Relaxed structures: ScTiCo2

In ScTiCo2, every Co atom was replaced by Fe or Ni. Each began in the structure of ScTiCo2, and the atoms and the lattice relaxed within its symmetry.

ScTiCo2 (P4/mmm), spin-polarized, relaxed in r2SCAN (VASP):
{"group": "P4/mmm", "cell": {"a": 3.049, "c": 6.2}, "sites": [["Co", "2h", 0.5, 0.5, 0.2729], ["Sc", "1a", 0, 0, 0], ["Ti", "1b", 0, 0, 0.5]]}

ScTiCo2 (P4/mmm), spin-polarized, relaxed in OFR2 (VASP):
{"group": "P4/mmm", "cell": {"a": 3.008, "c": 6.15}, "sites": [["Co", "2h", 0.5, 0.5, 0.2741], ["Sc", "1a", 0, 0, 0], ["Ti", "1b", 0, 0, 0.5]]}

ScTiFe2 (P4/mmm), spin-polarized, relaxed in r2SCAN (VASP) (doubtful):
{"group": "P4/mmm", "cell": {"a": 3.135, "c": 6.223}, "sites": [["Fe", "2h", 0.5, 0.5, 0.2841], ["Sc", "1a", 0, 0, 0], ["Ti", "1b", 0, 0, 0.5]]}

ScTiFe2 (P4/mmm), spin-polarized, relaxed in OFR2 (VASP):
{"group": "P4/mmm", "cell": {"a": 2.989, "c": 6.059}, "sites": [["Fe", "2h", 0.5, 0.5, 0.2716], ["Sc", "1a", 0, 0, 0], ["Ti", "1b", 0, 0, 0.5]]}

ScTiNi2 (P4/mmm), relaxed in PBEsol (GPAW):
{"group": "P4/mmm", "cell": {"a": 3.021, "c": 6.254}, "sites": [["Ni", "2h", 0.5, 0.5, 0.2846], ["Sc", "1a", 0, 0, 0], ["Ti", "1b", 0, 0, 0.5]]}

ScTiNi2 (P4/mmm), relaxed in OFR2 (VASP):
{"group": "P4/mmm", "cell": {"a": 3.025, "c": 6.288}, "sites": [["Ni", "2h", 0.5, 0.5, 0.2866], ["Sc", "1a", 0, 0, 0], ["Ti", "1b", 0, 0, 0.5]]}
